Relaxed structures: PbTiO3

In PbTiO3, every O atom was replaced by S or Se. Each began in the structure of PbTiO3, and the atoms and the lattice relaxed within its symmetry.

PbTiO3 (P4mm), relaxed in LDA (SIESTA) (doubtful: it relaxed to a cell whose proportions differ from the given one's by over 8%):
{"group": "P4mm", "cell": {"a": 3.875, "c": 3.964}, "sites": [["O", "1b", 0.5, 0.5, 0.0226], ["O", "2c", 0, 0.5, 0.5121], ["Pb", "1a", 0, 0, 0.0801], ["Ti", "1b", 0.5, 0.5, 0.5632]]}

PbTiS3 (P4mm), relaxed in r2SCAN (VASP):
{"group": "P4mm", "cell": {"a": 4.665, "c": 5.624}, "sites": [["Pb", "1a", 0, 0, 0.1767], ["S", "1b", 0.5, 0.5, 0.9778], ["S", "2c", 0, 0.5, 0.4696], ["Ti", "1b", 0.5, 0.5, 0.5965]]}

PbTiS3 (P4mm), relaxed in LDA (SIESTA) (doubtful: it relaxed to a cell whose proportions differ from the given one's by over 8%):
{"group": "P4mm", "cell": {"a": 4.665, "c": 4.911}, "sites": [["Pb", "1a", 0, 0, 0.1291], ["S", "1b", 0.5, 0.5, 0.0234], ["S", "2c", 0, 0.5, 0.4762], ["Ti", "1b", 0.5, 0.5, 0.5853]]}

PbTiSe3 (P4mm), unstable to distortion according to a learned potential, relaxed in r2SCAN (VASP):
{"group": "P4mm", "cell": {"a": 4.897, "c": 5.941}, "sites": [["Pb", "1a", 0, 0, 0.1834], ["Se", "1b", 0.5, 0.5, 0.9784], ["Se", "2c", 0, 0.5, 0.4655], ["Ti", "1b", 0.5, 0.5, 0.5974]]}
